Relaxed structures: MgSc2Hf

Films of MgSc2Hf with (110) faces were cut to different thicknesses. Each has the bulk's composition, and bare surfaces. The in-plane lattice was held at the bulk's, and all atoms relaxed.

MgSc2Hf (P4/mmm), relaxed in PBEsol:
{"group": "P4/mmm", "cell": {"a": 3.199, "c": 8.838}, "sites": [["Hf", "1d", 0.5, 0.5, 0.5], ["Mg", "1c", 0.5, 0.5, 0], ["Sc", "2g", 0, 0, 0.2588]]}

The (110) surface of MgSc2Hf (P4/mmm), 4.5 Å film, relaxed in r2SCAN:
8
Lattice="8.8872 0 0 0 4.5913 0 0 0 15.2617" pbc="T T F"
Sc 2.321 2.296 6.526
Sc 6.566 2.296 6.526
Mg 0 0 6.612
Hf 4.444 0 6.728
Hf 4.444 2.296 8.534
Mg 0 2.296 8.65
Sc 2.321 0 8.736
Sc 6.566 0 8.736

The (110) surface of MgSc2Hf (P4/mmm), 4.5 Å film, relaxed in PBEsol:
8
Lattice="8.8376 0 0 0 4.5235 0 0 0 15.2617" pbc="T T F"
Sc 2.329 2.262 6.527
Sc 6.509 2.262 6.527
Mg 0 0 6.616
Hf 4.419 0 6.732
Hf 4.419 2.262 8.529
Mg 0 2.262 8.646
Sc 2.329 0 8.734
Sc 6.509 0 8.734

The (110) surface of MgSc2Hf (P4/mmm), 6.8 Å film, relaxed in r2SCAN:
12
Lattice="8.8872 0 0 0 4.5913 0 0 0 17.5235" pbc="T T F"
Mg 0 0 6.488
Sc 2.34 2.296 6.52
Sc 6.547 2.296 6.52
Hf 4.444 0 6.846
Sc 2.235 0 8.762
Sc 6.652 0 8.762
Mg 0 2.296 8.762
Hf 4.444 2.296 8.762
Hf 4.444 0 10.677
Mg 0 0 11.035
Sc 2.34 2.296 11.004
Sc 6.547 2.296 11.004

The (110) surface of MgSc2Hf (P4/mmm), 6.8 Å film, relaxed in PBEsol:
12
Lattice="8.8376 0 0 0 4.5235 0 0 0 17.5235" pbc="T T F"
Mg 0 0 6.483
Sc 2.341 2.262 6.551
Sc 6.497 2.262 6.551
Hf 4.419 0 6.886
Sc 2.205 0 8.762
Sc 6.633 0 8.762
Mg 0 2.262 8.762
Hf 4.419 2.262 8.762
Hf 4.419 0 10.637
Mg 0 0 11.041
Sc 2.341 2.262 10.973
Sc 6.497 2.262 10.973

The (110) surface of MgSc2Hf (P4/mmm), 9.0 Å film, relaxed in r2SCAN:
16
Lattice="8.8872 0 0 0 4.5913 0 0 0 19.7852" pbc="T T F"
Mg 0 0 6.475
Sc 2.338 2.296 6.487
Sc 6.55 2.296 6.487
Hf 4.444 0 6.735
Sc 2.245 0 8.698
Sc 6.642 0 8.698
Mg 0 2.296 8.704
Hf 4.444 2.296 8.675
Mg 0 0 11.082
Hf 4.444 0 11.11
Sc 2.245 2.296 11.087
Sc 6.642 2.296 11.087
Hf 4.444 2.296 13.05
Sc 2.338 0 13.298
Sc 6.55 0 13.298
Mg 0 2.296 13.31

The (110) surface of MgSc2Hf (P4/mmm), 9.0 Å film, relaxed in PBEsol:
16
Lattice="8.8376 0 0 0 4.5235 0 0 0 19.7852" pbc="T T F"
Mg 0 0 6.488
Sc 2.361 2.262 6.514
Sc 6.477 2.262 6.514
Hf 4.419 0 6.801
Sc 2.236 0 8.715
Sc 6.602 0 8.715
Mg 0 2.262 8.71
Hf 4.419 2.262 8.721
Mg 0 0 11.075
Hf 4.419 0 11.064
Sc 2.236 2.262 11.07
Sc 6.602 2.262 11.07
Hf 4.419 2.262 12.984
Sc 2.361 0 13.272
Sc 6.477 0 13.272
Mg 0 2.262 13.297

The (110) surface of MgSc2Hf (P4/mmm), 11.3 Å film, relaxed in r2SCAN:
20
Lattice="8.8872 0 0 0 4.5913 0 0 0 22.047" pbc="T T F"
Mg 0 0 6.453
Sc 2.354 2.296 6.47
Sc 6.533 2.296 6.47
Hf 4.444 0 6.731
Sc 2.273 0 8.71
Sc 6.614 0 8.71
Mg 0 2.296 8.668
Hf 4.444 2.296 8.701
Mg 0 0 11.023
Hf 4.444 0 11.023
Sc 2.254 2.296 11.023
Sc 6.633 2.296 11.023
Sc 2.273 0 13.337
Sc 6.614 0 13.337
Hf 4.444 2.296 13.346
Mg 0 2.296 13.379
Hf 4.444 0 15.316
Mg 0 0 15.594
Sc 2.354 2.296 15.577
Sc 6.533 2.296 15.577

The (110) surface of MgSc2Hf (P4/mmm), 11.3 Å film, relaxed in PBEsol:
20
Lattice="8.8376 0 0 0 4.5235 0 0 0 22.047" pbc="T T F"
Mg 0 0 6.476
Sc 2.373 2.262 6.519
Sc 6.464 2.262 6.519
Hf 4.419 0 6.814
Sc 2.262 0 8.741
Sc 6.575 0 8.741
Mg 0 2.262 8.694
Hf 4.419 2.262 8.758
Mg 0 0 11.023
Hf 4.419 0 11.023
Sc 2.258 2.262 11.023
Sc 6.58 2.262 11.023
Sc 2.262 0 13.306
Sc 6.575 0 13.306
Hf 4.419 2.262 13.289
Mg 0 2.262 13.353
Hf 4.419 0 15.233
Sc 2.373 2.262 15.528
Sc 6.464 2.262 15.528
Mg 0 0 15.571
